Y3VO6 (Cmc21)

The starting structure is that of Gd3FeO6 (Cmc21), with Fe replaced by V, and Gd replaced by Y.

Method
VASP relaxed the atoms and the lattice in PBE+U, with PBE PAW potentials (O, V_pv, Y_sv), a 520 eV cutoff, Gaussian smearing of 0.05 eV, U = 3.25 eV on V d and 3×3×4 k-points along the computed cell's own vectors. r2SCAN was run once at that geometry, with no U, from the same starting spins. The spins are collinear and spin–orbit coupling is left out, so no moment has an orbital part. An atom's moment is the part within a sphere round it, so the atoms' moments needn't add up to the cell's. In a test, such moments on V to Ni lay typically 0.2 to 0.4 μB from measured ordered moments. In a test, a search of spin orders like the one below ended with antiparallel spins for three in four known antiferromagnets, and with parallel ones for seven in eight ferromagnets.

Computing times, on virtual CPUs of a shared server
Method | k-points | Work | Runs | Total CPU time
PBE+U (VASP) | 3×3×4 | 1 cell of 20 atoms, relaxed | 3 | 43 min
r2SCAN (VASP) | 3×3×4 | 1 cell of 20 atoms, fixed geometry | 1 | 38 min
A total includes any relaxation, mostly from another method's geometry, and further runs for band edges, spin states, other properties or references, whose cells and meshes can differ.

The PBE+U formation energy is against the pure elements, each relaxed by the same method but with no U on V. It includes the fitted corrections of Wang et al. (2021) that the Materials Project uses: −0.687 eV for each O and −1.700 eV for each V. In a test on known compounds, such values lay typically 0.05 eV per atom from measured enthalpies, and over 0.18 in one case of ten. It doesn't show whether the crystal is stable against other compounds.

Structure
The crystal is orthorhombic, Cmc21 (No. 36), with a = 8.903 Å, b = 11.165 Å, c = 5.511 Å. These and the sites are of the conventional cell, and the computed one has 20 atoms.

Element | Site | Position | Spin moment in PBE+U (μB) | Spin moment in r2SCAN (μB)
O | 8b | 0.1606, 0.0172, 0.7657 | 0.00 | 0.00
O | 8b | 0.1590, 0.2348, 0.2562 | 0.00 | 0.01
O | 4a | 0, 0.4609, 0.2409 | 0.00 | 0.00
O | 4a | 0, 0.7152, 0.2212 | −0.01 | 0.00
V | 4a | 0, 0.3079, 0.0684 | 1.87 | 1.80
Y | 8b | 0.3056, 0.1057, 0.0386 | 0.01 | 0.02
Y | 4a | 0, 0.1018, 0.4923 | 0.00 | 0.00

Results
Property | Method and value
Net spin moment of the 20-atom cell | PBE+U gives 4.00 μB, r2SCAN gives 4.00 μB
Formation energy | PBE+U gives −3.595 eV/atom
Volume | PBE+U gives 13.70 Å³ per atom

In PBE+U the state given has parallel spins, and a gap at the computed k-points. Its spins started with sizes of 3 μB on V. The crystal was first relaxed from a start with parallel spins, and one other pattern of signs was then tried at that geometry. The first state is the one given. The other had antiparallel spins that cancel, and lay 2 meV per atom of V above it. So small a difference leaves the true order open. The relaxation kept the symmetry of the atoms and their starting spins. Any distortions of under 0.02 Å were then averaged out.